Relaxed structures: YBiTe3

Biaxial strain was applied to YBiTe3 in the (0001) plane. Positive strain is tensile. The atoms and the rest of the lattice relaxed, so that the only stress is the imposed one.

YBiTe3 (R3m), -0.8% biaxial strain in the (0001) plane, relaxed in PBE+D3(BJ) (VASP):
{"group": "R3m", "cell": {"a": 4.289, "c": 30.921}, "sites": [["Bi", "3a", 0, 0, 0.5995], ["Te", "3a", 0, 0, 0.0042], ["Te", "3a", 0, 0, 0.2102], ["Te", "3a", 0, 0, 0.7868], ["Y", "3a", 0, 0, 0.3993]]}

YBiTe3 (R3m), +0.8% biaxial strain in the (0001) plane, relaxed in PBE+D3(BJ) (VASP):
{"group": "R3m", "cell": {"a": 4.358, "c": 30.533}, "sites": [["Bi", "3a", 0, 0, 0.5995], ["Te", "3a", 0, 0, 0.0043], ["Te", "3a", 0, 0, 0.2107], ["Te", "3a", 0, 0, 0.7862], ["Y", "3a", 0, 0, 0.3993]]}

YBiTe3 (R3m), +1.6% biaxial strain in the (0001) plane, relaxed in PBE+D3(BJ) (VASP):
{"group": "R3m", "cell": {"a": 4.392, "c": 30.329}, "sites": [["Bi", "3a", 0, 0, 0.5995], ["Te", "3a", 0, 0, 0.0043], ["Te", "3a", 0, 0, 0.2109], ["Te", "3a", 0, 0, 0.7859], ["Y", "3a", 0, 0, 0.3993]]}

YBiTe3 (R3m), +1.6% biaxial strain in the (0001) plane, other dimensions held, relaxed in PBE+D3(BJ) (VASP):
{"group": "R3m", "cell": {"a": 4.392, "c": 30.73}, "sites": [["Bi", "3a", 0, 0, 0.6], ["Te", "3a", 0, 0, 0.0042], ["Te", "3a", 0, 0, 0.2118], ["Te", "3a", 0, 0, 0.7851], ["Y", "3a", 0, 0, 0.399]]}
